Tetragonal CaPb2Zr3O9 from first principles

CaPb2Zr3O9 was modelled from CaPb2Ti3O9 (P4mm; itself made from PbTiO3 by substitution) by replacing Ti by Zr.

Method
The geometry is from PBEsol (VASP, 520 eV cutoff) under symmetry constraints. Values from the machine-learned potential MACE-MPA-0+D3(BJ) follow a separate relaxation.

Computing times, on virtual CPUs of a shared server
Method | k-points | One run
PBEsol (VASP) | 6×6×2 | 3.5 min on 2 CPUs
MACE-MPA-0+D3(BJ) | n/a | under 1 s on 1 CPU
One run is the wall time to compute the 15-atom cell from scratch, at fixed geometry with those k-points, plus any analysis of its bands, orbitals and charges, which differs between methods.

A machine-learned potential finds that this structure, once disturbed, distorts and gains at least 14 meV per atom. Spin-orbit coupling is left out of the properties listed below, though the crystal holds Pb.

Structure
The crystal is tetragonal, P4mm (No. 99), with a = 4.092 Å, c = 12.802 Å. Its sites are O 2c (0, 1/2, 0.1628), 1b (1/2, 1/2, 0.3415), 2c (0, 1/2, 0.4899), 1b (1/2, 1/2, 0.6744), 2c (0, 1/2, 0.8273), 1b (1/2, 1/2, 0.0086); Ca 1a (0, 0, 0.3911); Zr 1b (1/2, 1/2, 0.1887), 1b (1/2, 1/2, 0.5194), 1b (1/2, 1/2, 0.8540); Pb 1a (0, 0, 0.0435), 1a (0, 0, 0.7090). Ca has 4 O at 2.41 Å; Zr has 6 O at 1.96 to 2.31 Å; Pb has 8 O at 2.55 to 2.93 Å.

Properties
Band gap (eV): PBEsol gives 2.54
Formation energy (eV/atom): PBEsol gives −2.806, MACE-MPA-0+D3(BJ) gives −2.875
Volume per atom (Å³): PBEsol gives 14.29, MACE-MPA-0+D3(BJ) gives 14.77
Harmonic-mean electron mass (m_e): PBEsol gives 0.458
Harmonic-mean hole mass (m_e): PBEsol gives 0.83

In PBEsol the gap is indirect; the valence edge is mainly O p and Pb s; the conduction edge is mainly Pb p.

Stability
At 0 K, MACE-MPA-0+D3(BJ) finds it unstable, with imaginary vibration at the zone centre (down to 48i cm⁻¹).